Relaxed structures: HfTaSe2Te2

In HfTaSe2Te2, one Hf atom in 4 was replaced by Lu or Bi. All runs used one cell of 24 atoms, in which the atoms and the lattice relaxed.

HfTaSe2Te2 (P2/m), relaxed in rVV10:
{"group": "P2/m", "cell": {"a": 6.509, "b": 3.745, "c": 6.645, "beta": 93.02}, "sites": [["Hf", "1e", 0.5, 0.5, 0], ["Se", "2m", 0.3146, 0, 0.7619], ["Ta", "1a", 0, 0, 0], ["Te", "2n", 0.1765, 0.5, 0.282]]}

Lu substituting for Hf in HfTaSe2Te2 (P2/m), 1 in 4, relaxed in r2SCAN+D3(BJ):
{"group": "C2/m", "cell": {"a": 13.036, "b": 14.902, "c": 9.012, "beta": 133.16}, "sites": [["Hf", "2a", 0, 0, 0], ["Hf", "4g", 0, 0.2505, 0], ["Lu", "2b", 0, 0.5, 0], ["Se", "8j", 0.021, 0.3709, 0.2361], ["Se", "8j", 0.0227, 0.1249, 0.231], ["Ta", "8j", 0.2491, 0.3749, 0.9978], ["Te", "4i", 0.1926, 0, 0.7207], ["Te", "4i", 0.1995, 0.5, 0.7213], ["Te", "8j", 0.2003, 0.2489, 0.7229]]}

Lu substituting for Hf in HfTaSe2Te2 (P2/m), 1 in 4, relaxed in rVV10:
{"group": "C2/m", "cell": {"a": 13.194, "b": 15.082, "c": 9.085, "beta": 133.42}, "sites": [["Hf", "2a", 0, 0, 0], ["Hf", "4g", 0, 0.2507, 0], ["Lu", "2b", 0, 0.5, 0], ["Se", "8j", 0.0232, 0.3709, 0.24], ["Se", "8j", 0.0249, 0.1249, 0.2352], ["Ta", "8j", 0.2495, 0.3748, 0.9977], ["Te", "4i", 0.1912, 0, 0.7171], ["Te", "4i", 0.1975, 0.5, 0.717], ["Te", "8j", 0.1984, 0.2489, 0.7186]]}

Bi substituting for Hf in HfTaSe2Te2 (P2/m), 1 in 4, relaxed in r2SCAN+D3(BJ):
{"group": "C2/m", "cell": {"a": 13.076, "b": 15.072, "c": 9.069, "beta": 133.24}, "sites": [["Bi", "2d", 0, 0.5, 0.5], ["Hf", "2c", 0, 0, 0.5], ["Hf", "4h", 0, 0.2481, 0.5], ["Se", "8j", 0.0176, 0.3659, 0.2961], ["Se", "8j", 0.0238, 0.1247, 0.3179], ["Ta", "8j", 0.249, 0.373, 0.0046], ["Te", "4i", 0.1848, 0, 0.1456], ["Te", "4i", 0.1993, 0.5, 0.1777], ["Te", "8j", 0.2016, 0.2463, 0.1802]]}

Bi substituting for Hf in HfTaSe2Te2 (P2/m), 1 in 4, relaxed in rVV10:
{"group": "C2/m", "cell": {"a": 13.119, "b": 15.269, "c": 9.135, "beta": 132.86}, "sites": [["Bi", "2c", 0, 0, 0.5], ["Hf", "2d", 0, 0.5, 0.5], ["Hf", "4h", 0, 0.252, 0.5], ["Se", "8j", 0.0193, 0.1348, 0.2946], ["Se", "8j", 0.0256, 0.3754, 0.3176], ["Ta", "8j", 0.2489, 0.1273, 0.0055], ["Te", "4i", 0.1827, 0.5, 0.1451], ["Te", "4i", 0.1977, 0, 0.179], ["Te", "8j", 0.2002, 0.254, 0.1816]]}
